Relaxed structures: SnPtS2Te2

In SnPtS2Te2, one S atom in 8 (site 1 of 2) was replaced by Cl, As or Br. All runs used one cell of 24 atoms, in which the atoms and the lattice relaxed.

SnPtS2Te2 (P3m1), relaxed in r2SCAN+rVV10:
{"group": "P3m1", "cell": {"a": 3.834, "c": 11.965}, "sites": [["Pt", "1c", "2/3", "1/3", 0.8754], ["S", "1a", 0, 0, 0.4925], ["S", "1c", "2/3", "1/3", 0.2562], ["Sn", "1b", "1/3", "2/3", 0.3742], ["Te", "1a", 0, 0, 0.9993], ["Te", "1b", "1/3", "2/3", 0.7523]]}

SnPtS2Te2 (P3m1), relaxed in HSE06+D3(BJ):
{"group": "P3m1", "cell": {"a": 3.813, "c": 11.144}, "sites": [["Pt", "1c", "2/3", "1/3", 0.8748], ["S", "1a", 0, 0, 0.4991], ["S", "1c", "2/3", "1/3", 0.2506], ["Sn", "1b", "1/3", "2/3", 0.3744], ["Te", "1a", 0, 0, 0.0051], ["Te", "1b", "1/3", "2/3", 0.7459]]}

Cl substituting for S (site 1 of 2) in SnPtS2Te2 (P3m1), 1 in 8, relaxed in r2SCAN+D3(BJ):
{"group": "P3m1", "cell": {"a": 7.733, "c": 11.83}, "sites": [["Cl", "1a", 0, 0, 0.7511], ["Pt", "1a", 0, 0, 0.1268], ["Pt", "3d", 0.0001, 0.5, 0.1282], ["S", "1c", "2/3", "1/3", 0.4936], ["S", "3d", 0.0027, 0.5014, 0.7432], ["S", "3d", 0.1681, 0.3363, 0.5059], ["Sn", "1b", "1/3", "2/3", 0.6268], ["Sn", "3d", 0.347, 0.1735, 0.6172], ["Te", "1b", "1/3", "2/3", 0.2514], ["Te", "1c", "2/3", "1/3", 0.0045], ["Te", "3d", 0.1673, 0.3345, 0.0042], ["Te", "3d", 0.3323, 0.1661, 0.2498]]}

Cl substituting for S (site 1 of 2) in SnPtS2Te2 (P3m1), 1 in 8, relaxed in rVV10 (doubtful: it relaxed to a cell whose proportions differ from the given one's by over 8%):
{"group": "P3m1", "cell": {"a": 7.99, "c": 11.26}, "sites": [["Cl", "1a", 0, 0, 0.7611], ["Pt", "1a", 0, 0, 0.1268], ["Pt", "3d", 0.0001, 0.5, 0.1294], ["S", "1c", "2/3", "1/3", 0.4838], ["S", "3d", 0.0068, 0.5034, 0.7528], ["S", "3d", 0.172, 0.3439, 0.4947], ["Sn", "1b", "1/3", "2/3", 0.628], ["Sn", "3d", 0.3462, 0.1731, 0.6165], ["Te", "1b", "1/3", "2/3", 0.2586], ["Te", "1c", "2/3", "1/3", 0.9986], ["Te", "3d", 0.1678, 0.3356, 0.9991], ["Te", "3d", 0.332, 0.166, 0.2553]]}

Cl substituting for S (site 1 of 2) in SnPtS2Te2 (P3m1), 1 in 8, relaxed in r2SCAN+rVV10:
{"group": "P3m1", "cell": {"a": 7.731, "c": 11.877}, "sites": [["Cl", "1a", 0, 0, 0.7511], ["Pt", "1a", 0, 0, 0.1265], ["Pt", "3d", 0.0001, 0.5001, 0.1279], ["S", "1c", "2/3", "1/3", 0.4941], ["S", "3d", 0.0024, 0.5012, 0.7433], ["S", "3d", 0.1679, 0.3358, 0.5065], ["Sn", "1b", "1/3", "2/3", 0.6272], ["Sn", "3d", 0.3471, 0.1735, 0.6175], ["Te", "1b", "1/3", "2/3", 0.2508], ["Te", "1c", "2/3", "1/3", 0.0046], ["Te", "3d", 0.1673, 0.3345, 0.0042], ["Te", "3d", 0.3323, 0.1661, 0.2492]]}

Cl substituting for S (site 1 of 2) in SnPtS2Te2 (P3m1), 1 in 8, relaxed in HSE06+D3(BJ):
{"group": "P3m1", "cell": {"a": 7.692, "c": 11.085}, "sites": [["Cl", "1a", 0, 0, 0.7541], ["Pt", "1a", 0, 0, 0.1271], ["Pt", "3d", 0.0002, 0.5001, 0.1298], ["S", "1c", "2/3", "1/3", 0.4851], ["S", "3d", 0.0022, 0.5011, 0.7486], ["S", "3d", 0.1692, 0.3384, 0.4996], ["Sn", "1b", "1/3", "2/3", 0.6275], ["Sn", "3d", 0.3476, 0.1738, 0.6155], ["Te", "1b", "1/3", "2/3", 0.2587], ["Te", "1c", "2/3", "1/3", 0.0003], ["Te", "3d", 0.1678, 0.3355, 0.9998], ["Te", "3d", 0.3316, 0.1658, 0.2557]]}

As substituting for S (site 1 of 2) in SnPtS2Te2 (P3m1), 1 in 8, relaxed in r2SCAN+D3(BJ):
{"group": "P3m1", "cell": {"a": 7.756, "c": 11.358}, "sites": [["As", "1a", 0, 0, 0.7632], ["Pt", "1a", 0, 0, 0.1283], ["Pt", "3d", 0.5006, 0.0012, 0.124], ["S", "1c", "2/3", "1/3", 0.5096], ["S", "3d", 0.0073, 0.5037, 0.7452], ["S", "3d", 0.1688, 0.3375, 0.497], ["Sn", "1b", "1/3", "2/3", 0.6187], ["Sn", "3d", 0.3294, 0.1647, 0.6289], ["Te", "1b", "1/3", "2/3", 0.2492], ["Te", "1c", "2/3", "1/3", 0.9962], ["Te", "3d", 0.165, 0.33, 0.998], ["Te", "3d", 0.3356, 0.1678, 0.2518]]}

As substituting for S (site 1 of 2) in SnPtS2Te2 (P3m1), 1 in 8, relaxed in rVV10:
{"group": "P3m1", "cell": {"a": 7.963, "c": 11.185}, "sites": [["As", "1a", 0, 0, 0.7696], ["Pt", "1a", 0, 0, 0.1307], ["Pt", "3d", 0.501, 0.002, 0.125], ["S", "1c", "2/3", "1/3", 0.5036], ["S", "3d", 0.0077, 0.5039, 0.749], ["S", "3d", 0.1693, 0.3385, 0.4904], ["Sn", "1b", "1/3", "2/3", 0.6178], ["Sn", "3d", 0.3305, 0.1653, 0.6285], ["Te", "1b", "1/3", "2/3", 0.2528], ["Te", "1c", "2/3", "1/3", 0.9929], ["Te", "3d", 0.1648, 0.3295, 0.9952], ["Te", "3d", 0.3358, 0.1679, 0.2561]]}

As substituting for S (site 1 of 2) in SnPtS2Te2 (P3m1), 1 in 8, relaxed in r2SCAN+rVV10:
{"group": "P3m1", "cell": {"a": 7.757, "c": 11.406}, "sites": [["As", "1a", 0, 0, 0.7629], ["Pt", "1a", 0, 0, 0.1282], ["Pt", "3d", 0.5006, 0.0012, 0.124], ["S", "1c", "2/3", "1/3", 0.5097], ["S", "3d", 0.0073, 0.5037, 0.7451], ["S", "3d", 0.1688, 0.3375, 0.4973], ["Sn", "1b", "1/3", "2/3", 0.6188], ["Sn", "3d", 0.3294, 0.1647, 0.6289], ["Te", "1b", "1/3", "2/3", 0.2489], ["Te", "1c", "2/3", "1/3", 0.9965], ["Te", "3d", 0.1651, 0.3301, 0.9983], ["Te", "3d", 0.3356, 0.1678, 0.2514]]}

As substituting for S (site 1 of 2) in SnPtS2Te2 (P3m1), 1 in 8, relaxed in HSE06+D3(BJ):
{"group": "P3m1", "cell": {"a": 7.697, "c": 10.791}, "sites": [["As", "1a", 0, 0, 0.7695], ["Pt", "1a", 0, 0, 0.1307], ["Pt", "3d", 0.5008, 0.0017, 0.1242], ["S", "1c", "2/3", "1/3", 0.5049], ["S", "3d", 0.0078, 0.5039, 0.7492], ["S", "3d", 0.1687, 0.3374, 0.4909], ["Sn", "1b", "1/3", "2/3", 0.618], ["Sn", "3d", 0.3291, 0.1646, 0.6286], ["Te", "1b", "1/3", "2/3", 0.2531], ["Te", "1c", "2/3", "1/3", 0.9917], ["Te", "3d", 0.1644, 0.3288, 0.9944], ["Te", "3d", 0.3366, 0.1683, 0.2567]]}

Br substituting for S (site 1 of 2) in SnPtS2Te2 (P3m1), 1 in 8, relaxed in r2SCAN+D3(BJ):
{"group": "P3m1", "cell": {"a": 7.738, "c": 11.964}, "sites": [["Br", "1a", 0, 0, 0.7599], ["Pt", "1a", 0, 0, 0.1284], ["Pt", "3d", 0, 0.5, 0.1305], ["S", "1c", "2/3", "1/3", 0.4915], ["S", "3d", 0.0022, 0.5011, 0.7385], ["S", "3d", 0.1686, 0.3373, 0.5041], ["Sn", "1b", "1/3", "2/3", 0.6241], ["Sn", "3d", 0.3479, 0.1739, 0.614], ["Te", "1b", "1/3", "2/3", 0.2521], ["Te", "1c", "2/3", "1/3", 0.0079], ["Te", "3d", 0.1678, 0.3356, 0.0079], ["Te", "3d", 0.3319, 0.1659, 0.2504]]}

Br substituting for S (site 1 of 2) in SnPtS2Te2 (P3m1), 1 in 8, relaxed in rVV10 (doubtful: it relaxed to a cell whose proportions differ from the given one's by over 8%):
{"group": "P3m1", "cell": {"a": 7.993, "c": 11.392}, "sites": [["Br", "1a", 0, 0, 0.769], ["Pt", "1a", 0, 0, 0.1292], ["Pt", "3d", 0.5001, 0.0002, 0.1317], ["S", "1c", "2/3", "1/3", 0.4814], ["S", "3d", 0.006, 0.503, 0.7479], ["S", "3d", 0.1725, 0.3449, 0.4929], ["Sn", "1b", "1/3", "2/3", 0.6254], ["Sn", "3d", 0.3477, 0.1738, 0.613], ["Te", "1b", "1/3", "2/3", 0.2592], ["Te", "1c", "2/3", "1/3", 0.0018], ["Te", "3d", 0.1683, 0.3365, 0.0031], ["Te", "3d", 0.332, 0.166, 0.2561]]}

Br substituting for S (site 1 of 2) in SnPtS2Te2 (P3m1), 1 in 8, relaxed in r2SCAN+rVV10:
{"group": "P3m1", "cell": {"a": 7.736, "c": 12.011}, "sites": [["Br", "1a", 0, 0, 0.7601], ["Pt", "1a", 0, 0, 0.128], ["Pt", "3d", 0, 0.5, 0.1301], ["S", "1c", "2/3", "1/3", 0.4921], ["S", "3d", 0.0019, 0.501, 0.7387], ["S", "3d", 0.1685, 0.337, 0.5046], ["Sn", "1b", "1/3", "2/3", 0.6244], ["Sn", "3d", 0.3479, 0.1739, 0.6144], ["Te", "1b", "1/3", "2/3", 0.2515], ["Te", "1c", "2/3", "1/3", 0.0079], ["Te", "3d", 0.1678, 0.3356, 0.0078], ["Te", "3d", 0.3318, 0.1659, 0.2498]]}

Br substituting for S (site 1 of 2) in SnPtS2Te2 (P3m1), 1 in 8, relaxed in HSE06+D3(BJ):
{"group": "P3m1", "cell": {"a": 7.692, "c": 11.213}, "sites": [["Br", "1a", 0, 0, 0.7631], ["Pt", "1a", 0, 0, 0.1286], ["Pt", "3d", 0, 0.5, 0.132], ["S", "1c", "2/3", "1/3", 0.4832], ["S", "3d", 0.0016, 0.5008, 0.7441], ["S", "3d", 0.1699, 0.3397, 0.4978], ["Sn", "1b", "1/3", "2/3", 0.6251], ["Sn", "3d", 0.3482, 0.1741, 0.6124], ["Te", "1b", "1/3", "2/3", 0.2592], ["Te", "1c", "2/3", "1/3", 0.0031], ["Te", "3d", 0.1684, 0.3368, 0.0032], ["Te", "3d", 0.3312, 0.1656, 0.2563]]}
